Relaxed structures: SrSc2S3O

Biaxial strain was applied to SrSc2S3O in the (001) plane. Positive strain is tensile. Indices refer to the conventional cell of the ordered crystal (Cmc21). The atoms and the rest of the lattice relaxed, so that the only stress is the imposed one.

SrSc2S3O (Cmc21), relaxed in HSE06 (VASP):
{"group": "Cmc2_1", "cell": {"a": 3.632, "b": 11.752, "c": 12.838}, "sites": [["O", "4a", 0, 0.2488, 0.5838], ["S", "4a", 0, 0.0138, 0.0176], ["S", "4a", 0, 0.2866, 0.8865], ["S", "4a", 0, 0.4221, 0.2563], ["Sc", "4a", 0, 0.3473, 0.4494], ["Sc", "4a", 0, 0.3544, 0.0736], ["Sr", "4a", 0, 0.1113, 0.2328]]}

SrSc2S3O (Cmc21), relaxed in vdW-DF2 (VASP):
{"group": "Cmc2_1", "cell": {"a": 3.7, "b": 12.009, "c": 13.027}, "sites": [["O", "4a", 0, 0.2512, 0.5867], ["S", "4a", 0, 0.0127, 0.0164], ["S", "4a", 0, 0.2847, 0.887], ["S", "4a", 0, 0.4252, 0.2557], ["Sc", "4a", 0, 0.3485, 0.449], ["Sc", "4a", 0, 0.3553, 0.0746], ["Sr", "4a", 0, 0.1152, 0.2305]]}

SrSc2S3O (Cmc21), +0.75% biaxial strain in the (001) plane, relaxed in HSE06 (VASP):
{"group": "Cmc2_1", "cell": {"a": 3.66, "b": 11.842, "c": 12.779}, "sites": [["O", "4a", 0, 0.2473, 0.5829], ["S", "4a", 0, 0.0145, 0.0173], ["S", "4a", 0, 0.2856, 0.8856], ["S", "4a", 0, 0.422, 0.2564], ["Sc", "4a", 0, 0.3467, 0.4498], ["Sc", "4a", 0, 0.3542, 0.0731], ["Sr", "4a", 0, 0.1084, 0.2349]]}

SrSc2S3O (Cmc21), +0.75% biaxial strain in the (001) plane, relaxed in PBEsol (VASP):
{"group": "Cmc2_1", "cell": {"a": 3.618, "b": 11.685, "c": 12.649}, "sites": [["O", "4a", 0, 0.2516, 0.5872], ["S", "4a", 0, 0.0098, 0.0157], ["S", "4a", 0, 0.2834, 0.8853], ["S", "4a", 0, 0.4238, 0.2566], ["Sc", "4a", 0, 0.3499, 0.4503], ["Sc", "4a", 0, 0.3536, 0.0737], ["Sr", "4a", 0, 0.1135, 0.2312]]}

SrSc2S3O (Cmc21), +0.75% biaxial strain in the (001) plane, relaxed in r2SCAN (VASP):
{"group": "Cmc2_1", "cell": {"a": 3.661, "b": 11.831, "c": 12.777}, "sites": [["O", "4a", 0, 0.2507, 0.5859], ["S", "4a", 0, 0.0119, 0.0164], ["S", "4a", 0, 0.284, 0.8862], ["S", "4a", 0, 0.424, 0.2562], ["Sc", "4a", 0, 0.3488, 0.4497], ["Sc", "4a", 0, 0.3544, 0.0737], ["Sr", "4a", 0, 0.1132, 0.2319]]}

SrSc2S3O (Cmc21), +0.75% biaxial strain in the (001) plane, relaxed in vdW-DF2 (VASP):
{"group": "Cmc2_1", "cell": {"a": 3.728, "b": 12.098, "c": 12.962}, "sites": [["O", "4a", 0, 0.2504, 0.5861], ["S", "4a", 0, 0.0129, 0.016], ["S", "4a", 0, 0.2836, 0.8863], ["S", "4a", 0, 0.4254, 0.2558], ["Sc", "4a", 0, 0.3483, 0.4494], ["Sc", "4a", 0, 0.3548, 0.0742], ["Sr", "4a", 0, 0.1128, 0.2321]]}

SrSc2S3O (Cmc21), +1.5% biaxial strain in the (001) plane, relaxed in HSE06 (VASP):
{"group": "Cmc2_1", "cell": {"a": 3.687, "b": 11.931, "c": 12.725}, "sites": [["O", "4a", 0, 0.2455, 0.5817], ["S", "4a", 0, 0.0154, 0.0171], ["S", "4a", 0, 0.2849, 0.8848], ["S", "4a", 0, 0.4215, 0.2565], ["Sc", "4a", 0, 0.3458, 0.4502], ["Sc", "4a", 0, 0.3541, 0.0725], ["Sr", "4a", 0, 0.1051, 0.2373]]}

SrSc2S3O (Cmc21), +1.5% biaxial strain in the (001) plane, relaxed in PBEsol (VASP):
{"group": "Cmc2_1", "cell": {"a": 3.645, "b": 11.772, "c": 12.58}, "sites": [["O", "4a", 0, 0.2506, 0.4135], ["S", "4a", 0, 0.0099, 0.9848], ["S", "4a", 0, 0.2819, 0.1154], ["S", "4a", 0, 0.4241, 0.7433], ["Sc", "4a", 0, 0.3498, 0.5493], ["Sc", "4a", 0, 0.3532, 0.9268], ["Sr", "4a", 0, 0.1113, 0.767]]}

SrSc2S3O (Cmc21), +1.5% biaxial strain in the (001) plane, relaxed in r2SCAN (VASP):
{"group": "Cmc2_1", "cell": {"a": 3.688, "b": 11.919, "c": 12.713}, "sites": [["O", "4a", 0, 0.2496, 0.5852], ["S", "4a", 0, 0.0122, 0.016], ["S", "4a", 0, 0.2828, 0.8854], ["S", "4a", 0, 0.4242, 0.2563], ["Sc", "4a", 0, 0.3484, 0.4502], ["Sc", "4a", 0, 0.3541, 0.0732], ["Sr", "4a", 0, 0.1107, 0.2338]]}

SrSc2S3O (Cmc21), +1.5% biaxial strain in the (001) plane, relaxed in vdW-DF2 (VASP):
{"group": "Cmc2_1", "cell": {"a": 3.756, "b": 12.188, "c": 12.901}, "sites": [["O", "4a", 0, 0.2491, 0.5853], ["S", "4a", 0, 0.0135, 0.0157], ["S", "4a", 0, 0.2828, 0.8855], ["S", "4a", 0, 0.4252, 0.2559], ["Sc", "4a", 0, 0.3478, 0.4498], ["Sc", "4a", 0, 0.3544, 0.0738], ["Sr", "4a", 0, 0.1101, 0.234]]}

SrSc2S3O (Cmc21), +2.25% biaxial strain in the (001) plane, relaxed in HSE06 (VASP):
{"group": "Cmc2_1", "cell": {"a": 3.715, "b": 12.019, "c": 12.681}, "sites": [["O", "4a", 0, 0.2428, 0.58], ["S", "4a", 0, 0.0172, 0.0172], ["S", "4a", 0, 0.2849, 0.8837], ["S", "4a", 0, 0.4204, 0.2566], ["Sc", "4a", 0, 0.3444, 0.4505], ["Sc", "4a", 0, 0.3542, 0.0717], ["Sr", "4a", 0, 0.1011, 0.2402]]}

SrSc2S3O (Cmc21), +2.25% biaxial strain in the (001) plane, relaxed in PBEsol (VASP):
{"group": "Cmc2_1", "cell": {"a": 3.672, "b": 11.859, "c": 12.518}, "sites": [["O", "4a", 0, 0.249, 0.5856], ["S", "4a", 0, 0.0105, 0.015], ["S", "4a", 0, 0.2808, 0.8836], ["S", "4a", 0, 0.4241, 0.2568], ["Sc", "4a", 0, 0.3493, 0.4512], ["Sc", "4a", 0, 0.353, 0.0726], ["Sr", "4a", 0, 0.1085, 0.2353]]}

SrSc2S3O (Cmc21), +2.25% biaxial strain in the (001) plane, relaxed in r2SCAN (VASP):
{"group": "Cmc2_1", "cell": {"a": 3.715, "b": 12.007, "c": 12.654}, "sites": [["O", "4a", 0, 0.248, 0.5842], ["S", "4a", 0, 0.0129, 0.0157], ["S", "4a", 0, 0.282, 0.8846], ["S", "4a", 0, 0.424, 0.2564], ["Sc", "4a", 0, 0.3478, 0.4506], ["Sc", "4a", 0, 0.3539, 0.0726], ["Sr", "4a", 0, 0.1078, 0.236]]}

SrSc2S3O (Cmc21), +2.25% biaxial strain in the (001) plane, relaxed in vdW-DF2 (VASP):
{"group": "Cmc2_1", "cell": {"a": 3.783, "b": 12.278, "c": 12.848}, "sites": [["O", "4a", 0, 0.2472, 0.584], ["S", "4a", 0, 0.0147, 0.0156], ["S", "4a", 0, 0.2825, 0.8846], ["S", "4a", 0, 0.4245, 0.256], ["Sc", "4a", 0, 0.3468, 0.4501], ["Sc", "4a", 0, 0.3541, 0.0732], ["Sr", "4a", 0, 0.1066, 0.2365]]}

SrSc2S3O (Cmc21), +2.25% biaxial strain in the (001) plane, other dimensions held, relaxed in HSE06 (VASP):
{"group": "Cmc2_1", "cell": {"a": 3.715, "b": 12.019, "c": 12.839}, "sites": [["O", "4a", 0, 0.2395, 0.5775], ["S", "4a", 0, 0.0208, 0.0187], ["S", "4a", 0, 0.2879, 0.8843], ["S", "4a", 0, 0.4176, 0.2564], ["Sc", "4a", 0, 0.3416, 0.4502], ["Sc", "4a", 0, 0.3558, 0.0713], ["Sr", "4a", 0, 0.0988, 0.2415]]}

SrSc2S3O (Cmc21), +2.25% biaxial strain in the (001) plane, other dimensions held, relaxed in PBEsol (VASP):
{"group": "Cmc2_1", "cell": {"a": 3.672, "b": 11.859, "c": 12.72}, "sites": [["O", "4a", 0, 0.2458, 0.5827], ["S", "4a", 0, 0.0142, 0.0168], ["S", "4a", 0, 0.2843, 0.8846], ["S", "4a", 0, 0.4211, 0.2565], ["Sc", "4a", 0, 0.3465, 0.4508], ["Sc", "4a", 0, 0.3545, 0.0724], ["Sr", "4a", 0, 0.1066, 0.2362]]}

SrSc2S3O (Cmc21), +2.25% biaxial strain in the (001) plane, other dimensions held, relaxed in r2SCAN (VASP):
{"group": "Cmc2_1", "cell": {"a": 3.715, "b": 12.007, "c": 12.846}, "sites": [["O", "4a", 0, 0.2447, 0.5813], ["S", "4a", 0, 0.0165, 0.0174], ["S", "4a", 0, 0.2853, 0.8854], ["S", "4a", 0, 0.4211, 0.256], ["Sc", "4a", 0, 0.345, 0.4503], ["Sc", "4a", 0, 0.3552, 0.0724], ["Sr", "4a", 0, 0.1056, 0.2371]]}

SrSc2S3O (Cmc21), +2.25% biaxial strain in the (001) plane, other dimensions held, relaxed in vdW-DF2 (VASP):
{"group": "Cmc2_1", "cell": {"a": 3.783, "b": 12.278, "c": 13.027}, "sites": [["O", "4a", 0, 0.2441, 0.5815], ["S", "4a", 0, 0.0181, 0.0171], ["S", "4a", 0, 0.2854, 0.8853], ["S", "4a", 0, 0.4221, 0.2556], ["Sc", "4a", 0, 0.3442, 0.4501], ["Sc", "4a", 0, 0.3555, 0.073], ["Sr", "4a", 0, 0.1048, 0.2374]]}
